Relaxed structures: TaNI

Sheets with different numbers of (0001) layers were taken from layered TaNI, stacked as in the bulk. Indices refer to the conventional cell of the ordered crystal (P3m1). Each sheet stands free in vacuum, and its atoms and in-plane lattice relaxed.

A sheet of TaNI (P3m1), 1 layer, relaxed in PBE+D3(BJ) (VASP):
6
Lattice="3.3351 0 0 -1.6675 2.8883 0 0 0 21.5858" pbc="T T F"
I 0 1.926 6.581
Ta 0 0 8.854
N 0 1.926 9.568
N 1.668 0.963 12.034
Ta 0 0 12.748
I 1.668 0.963 15.021

A sheet of TaNI (P3m1), 2 layers, relaxed in PBE+D3(BJ) (VASP):
12
Lattice="3.3178 0 0 -1.6589 2.8733 0 0 0 33.543" pbc="T T F"
I 0 1.916 6.547
Ta 0 0 8.815
N 0 1.916 9.549
N 1.659 0.958 12.082
Ta 0 0 12.83
I 1.659 0.958 15.066
N 0 0 17.999
Ta 0 1.916 18.796
I 0 0 21.014
N 1.659 0.958 24.012
Ta 0 0 24.803
I 1.659 0.958 27.036
